CsMg3CdAs3 (Pmm2)

The starting structure is a calculated one from the Open Quantum Materials Database.

We optimised the atoms and lattice with plane-wave r2SCAN in VASP, keeping the symmetry. We then ran the hybrid HSE06 (VASP) on the result. For comparison we relaxed it with PBEsol (VASP).

Computing times, on virtual CPUs of a shared Intel Xeon server
Method | k-points | One run
r2SCAN (VASP) | 6×6×2 | not given
r2SCAN (GPAW) | 6×6×2 | 3.9 min on 6 CPUs
PBEsol (VASP) | 6×6×2 | not given
r2SCAN+D3(BJ) (VASP) | 6×6×2 | not given
HSE06 (VASP) | 3×3×1 | not given
One run is the wall time to compute the 8-atom cell from scratch, at fixed geometry with those k-points, plus any analysis of its bands, orbitals and charges, which differs between methods.

{"space_group": "Pmm2 (No. 25)", "abc_angstrom": [4.47, 4.491, 10.854], "angles": [90, 90, 90], "sites": [["Mg", "1b", 0, 0.5, 0.3412], ["Mg", "1c", 0.5, 0, 0.3402], ["Mg", "1c", 0.5, 0, 0.654], ["As", "1a", 0, 0, 0.4915], ["As", "1d", 0.5, 0.5, 0.2181], ["As", "1d", 0.5, 0.5, 0.7855], ["Cd", "1b", 0, 0.5, 0.6539], ["Cs", "1a", 0, 0, 0.9995]]}

Band gap (eV): r2SCAN gives 1.49, HSE06 gives 1.72, PBEsol gives 1.01
Formation energy (eV/atom): r2SCAN gives −0.721, PBEsol gives −0.557
Volume per atom (Å³): r2SCAN gives 27.23, PBEsol gives 26.49
Bulk modulus (GPa): r2SCAN gives 30, PBEsol gives 29
Harmonic-mean electron mass (m_e): r2SCAN gives 0.356, PBEsol gives 0.337
Harmonic-mean hole mass (m_e): r2SCAN gives 1.24, PBEsol gives 1.31

In r2SCAN the gap is indirect; the valence edge is mainly As p. WC in the program GPAW disagrees on the harmonic-mean hole mass, giving 0.37 m_e. EV93 in the program VASP disagrees on the harmonic-mean hole mass, giving 0.49 m_e.

At 0 K, PBEsol finds no imaginary vibration at the zone centre.